Relaxed structures: PbO2

In PbO2, every O atom was replaced by S or Se. Each began in the structure of PbO2, and the atoms and the lattice relaxed within its symmetry.

PbO2 (Fm-3m), unstable to distortion according to a learned potential, relaxed in TM (VASP):
{"group": "Fm-3m", "cell": {"a": 5.35}, "sites": [["O", "8c", 0.25, 0.25, 0.25], ["Pb", "4a", 0, 0, 0]]}

PbS2 (Fm-3m), unstable to distortion according to a learned potential, relaxed in r2SCAN (VASP):
{"group": "Fm-3m", "cell": {"a": 6.727}, "sites": [["Pb", "4a", 0, 0, 0], ["S", "8c", 0.25, 0.25, 0.25]]}

PbS2 (Fm-3m), unstable to distortion according to a learned potential, relaxed in PBEsol (VASP):
{"group": "Fm-3m", "cell": {"a": 6.648}, "sites": [["Pb", "4a", 0, 0, 0], ["S", "8c", 0.25, 0.25, 0.25]]}

PbS2 (Fm-3m), unstable to distortion according to a learned potential, relaxed in TM (VASP):
{"group": "Fm-3m", "cell": {"a": 6.68}, "sites": [["Pb", "4a", 0, 0, 0], ["S", "8c", 0.25, 0.25, 0.25]]}

PbSe2 (Fm-3m), unstable to distortion according to a learned potential, relaxed in r2SCAN (VASP):
{"group": "Fm-3m", "cell": {"a": 7.075}, "sites": [["Pb", "4a", 0, 0, 0], ["Se", "8c", 0.25, 0.25, 0.25]]}

PbSe2 (Fm-3m), unstable to distortion according to a learned potential, relaxed in PBEsol (VASP):
{"group": "Fm-3m", "cell": {"a": 6.977}, "sites": [["Pb", "4a", 0, 0, 0], ["Se", "8c", 0.25, 0.25, 0.25]]}

PbSe2 (Fm-3m), unstable to distortion according to a learned potential, relaxed in TM (VASP):
{"group": "Fm-3m", "cell": {"a": 7.011}, "sites": [["Pb", "4a", 0, 0, 0], ["Se", "8c", 0.25, 0.25, 0.25]]}
